Ba3SrLa4N4Se4 (P1)

This crystal was built from BaLaNO (Pca21) by replacing O by Se, then replacing 25% of the Ba by Sr in an ordered pattern.

VASP relaxed the cell in r2SCAN, with PBE PAW potentials (N, Se, Sr_sv, Ba_sv_GW, La), a 520 eV cutoff, Gaussian smearing of 0.02 eV. That geometry also served for the hybrid HSE06 (VASP). A copy was also relaxed with PBEsol (Quantum ESPRESSO).

Computing times, on virtual CPUs of a shared Intel Xeon server
Method | k-points | One run
r2SCAN (VASP) | 4×2×4 | not given
PBEsol (Quantum ESPRESSO) | 4×2×4 | 5.9 min on 8 CPUs
HSE06 (VASP) | 2×1×2 | not given
sX-LDA (VASP) | 2×1×2 | not given
One run is the wall time to compute the 16-atom cell from scratch, at fixed geometry with those k-points, plus any analysis of its bands, orbitals and charges, which differs between methods.

Band gap (eV): r2SCAN gives 1.52, HSE06 gives 2.19, PBEsol gives 1.13
Formation energy (eV/atom): r2SCAN gives −1.858, PBEsol gives −1.598
Volume per atom (Å³): r2SCAN gives 29.69, PBEsol gives 28.61
Harmonic-mean electron mass (m_e): r2SCAN gives 0.502

In r2SCAN the gap is nearly direct; the valence edge is mainly N p.

At 0 K, the machine-learned potential PET-OMat-S finds no imaginary vibration in a supercell of 64 atoms. Its r2SCAN energy of mixing from BaLaNSe and SrLaNSe in the Pca21 structure is +8 meV/atom.

The crystal is triclinic (P1). Its primitive cell in extended XYZ format, in Å:
16
Lattice="6.7863 0.028 0.0111 0.0447 10.779 -0.0205 0.0107 -0.0123 6.4947" pbc="T T T"
N 0.71 6.317 3.979
N 6.178 4.386 0.698
N 2.75 6.335 0.704
N 4.105 4.455 3.957
Se 0.076 1.548 3.61
Se 6.749 9.323 0.315
Se 3.221 1.588 0.326
Se 3.53 9.228 3.553
Sr 0.016 1.782 0.313
Ba 0.047 9.04 3.53
Ba 3.398 1.761 3.544
Ba 3.42 9.059 0.279
La 0.589 6.285 6.376
La 6.274 4.475 3.128
La 2.873 6.307 3.124
La 3.999 4.456 6.366